Crystal record: Tl4AsF (R-3m)

This crystal was modelled from Rb4AsF (R-3m; itself made from Li2S by substitution) by replacing Rb by Tl.

PBEsol: plane-wave DFT (VASP), gave the structure
SevenNet-0: machine-learned potential, relaxed for itself

Computing times, on virtual CPUs of a shared server
Method | k-points | One run
PBEsol (VASP) | 8×8×8 | 3.9 min on 2 CPUs
r2SCAN (VASP) | 8×8×8 | 3.7 min on 8 CPUs
SevenNet-0 | n/a | under 1 s on 1 CPU
One run is the wall time to compute the 6-atom cell from scratch, at fixed geometry with those k-points, plus any analysis of its bands, orbitals and charges, which differs between methods.

The density of states is a broadened average over interpolated bands, and can be 20% or more from the value at the Fermi level itself.

data_Tl4AsF
_symmetry_space_group_name_H-M 'R-3m'
_symmetry_Int_Tables_number 166
_cell_length_a 5.369
_cell_length_b 5.369
_cell_length_c 18.372
_cell_angle_alpha 90
_cell_angle_beta 90
_cell_angle_gamma 120
loop_
_atom_site_label
_atom_site_fract_x
_atom_site_fract_y
_atom_site_fract_z
F1 0 0 0.5
As1 0 0 0
Tl1 0 0 0.1583
Tl2 0 0 0.3652

Method | Formation energy (eV/atom) | Volume per atom (Å³) | Density of states at E_F (states/eV per atom)
PBEsol | −0.423 | 25.48 | 0.32
SevenNet-0 | −0.506 | 28.79 | n/a

It has no band gap in PBEsol. With 10×10×10 k-points in place of 8×8×8, PBEsol gives a density of states at E_F of 0.36 states/eV per atom.

At 0 K, SevenNet-0 finds almost no stiffness against one strain.